Relaxed structures: RuIr4

Films of RuIr4 with (110) faces were cut to different thicknesses. Each has the bulk's composition, and bare surfaces. Indices refer to the conventional cell of the ordered crystal (I4/m). On the cubic axes of the simpler crystal in which Ru and Ir aren't told apart, (110) is of the type {210}. The in-plane lattice was held at the bulk's, and all atoms relaxed.

The (110) surface of RuIr4 (I4/m), 4.3 Å film, relaxed in r2SCAN:
5
Lattice="3.8314 0 0 -1.9157 4.2825 0 0 0 16.4137" pbc="T T F"
Ir 1.916 3.487 6.656
Ir 0 1.724 7.372
Ru 1.916 0 8.207
Ir 1.916 2.559 9.042
Ir 0 0.796 9.757

The (110) surface of RuIr4 (I4/m), 4.3 Å film, relaxed in PBEsol:
5
Lattice="3.817 0 0 -1.9085 4.266 0 0 0 16.4137" pbc="T T F"
Ir 1.909 3.47 6.659
Ir 0 1.725 7.372
Ru 1.909 0 8.207
Ir 1.909 2.541 9.042
Ir 0 0.796 9.755

The (110) surface of RuIr4 (I4/m), 8.5 Å film, relaxed in r2SCAN:
10
Lattice="3.8314 0 0 -1.9157 4.2825 0 0 0 20.6797" pbc="T T F"
Ir 1.916 3.436 6.644
Ir 0 1.709 7.422
Ru 1.916 0.022 8.125
Ir 1.916 2.531 9.061
Ir 0 0.829 9.961
Ir 0 3.454 10.719
Ir 1.916 1.751 11.619
Ru 1.916 4.26 12.555
Ir 0 2.574 13.258
Ir 1.916 0.847 14.036

The (110) surface of RuIr4 (I4/m), 8.5 Å film, relaxed in PBEsol:
10
Lattice="3.817 0 0 -1.9085 4.266 0 0 0 20.6797" pbc="T T F"
Ir 1.909 3.42 6.657
Ir 0 1.701 7.424
Ru 1.909 0.016 8.148
Ir 1.909 2.525 9.067
Ir 0 0.826 9.953
Ir 0 3.44 10.727
Ir 1.909 1.741 11.613
Ru 1.909 4.25 12.531
Ir 0 2.565 13.256
Ir 1.909 0.846 14.022

The (110) surface of RuIr4 (I4/m), 12.8 Å film, relaxed in r2SCAN:
15
Lattice="3.8314 0 0 -1.9157 4.2825 0 0 0 24.9457" pbc="T T F"
Ir 1.916 3.437 6.65
Ir 0 1.71 7.388
Ru 1.916 0.031 8.125
Ir 1.916 2.538 9.055
Ir 0 0.834 9.93
Ir 0 3.442 10.736
Ir 1.916 1.712 11.638
Ru 0 0 12.473
Ir 0 2.571 13.308
Ir 1.916 0.84 14.21
Ir 1.916 3.449 15.016
Ir 0 1.744 15.891
Ru 0 4.252 16.82
Ir 1.916 2.572 17.558
Ir 0 0.845 18.296

The (110) surface of RuIr4 (I4/m), 12.8 Å film, relaxed in PBEsol:
15
Lattice="3.817 0 0 -1.9085 4.266 0 0 0 24.9457" pbc="T T F"
Ir 1.909 3.424 6.668
Ir 0 1.706 7.403
Ru 1.909 0.026 8.153
Ir 1.909 2.531 9.068
Ir 0 0.829 9.934
Ir 0 3.427 10.747
Ir 1.909 1.706 11.638
Ru 0 0 12.473
Ir 0 2.56 13.308
Ir 1.909 0.839 14.199
Ir 1.909 3.437 15.012
Ir 0 1.735 15.878
Ru 0 4.24 16.793
Ir 1.909 2.56 17.542
Ir 0 0.842 18.278

The (110) surface of RuIr4 (I4/m), 17.1 Å film, relaxed in r2SCAN:
20
Lattice="3.8314 0 0 -1.9157 4.2825 0 0 0 29.2117" pbc="T T F"
Ir 1.916 3.443 6.641
Ir 0 1.711 7.386
Ru 1.916 0.025 8.123
Ir 1.916 2.541 9.041
Ir 0 0.836 9.924
Ir 0 3.441 10.738
Ir 1.916 1.72 11.617
Ru 0 0.013 12.459
Ir 0 2.575 13.304
Ir 1.916 0.842 14.185
Ir 1.916 3.441 15.027
Ir 0 1.708 15.907
Ru 0 4.27 16.753
Ir 1.916 2.563 17.595
Ir 0 0.842 18.474
Ir 0 3.447 19.288
Ir 1.916 1.741 20.17
Ru 1.916 4.257 21.088
Ir 0 2.571 21.826
Ir 1.916 0.84 22.571

The (110) surface of RuIr4 (I4/m), 17.1 Å film, relaxed in PBEsol:
20
Lattice="3.817 0 0 -1.9085 4.266 0 0 0 29.2117" pbc="T T F"
Ir 1.909 3.429 6.669
Ir 0 1.705 7.409
Ru 1.909 0.021 8.158
Ir 1.909 2.532 9.064
Ir 0 0.832 9.936
Ir 0 3.426 10.755
Ir 1.909 1.713 11.628
Ru 0 0.011 12.467
Ir 0 2.564 13.311
Ir 1.909 0.839 14.186
Ir 1.909 3.427 15.026
Ir 0 1.702 15.901
Ru 0 4.255 16.745
Ir 1.909 2.553 17.584
Ir 0 0.84 18.457
Ir 0 3.434 19.275
Ir 1.909 1.734 20.148
Ru 1.909 4.245 21.054
Ir 0 2.561 21.802
Ir 1.909 0.837 22.543
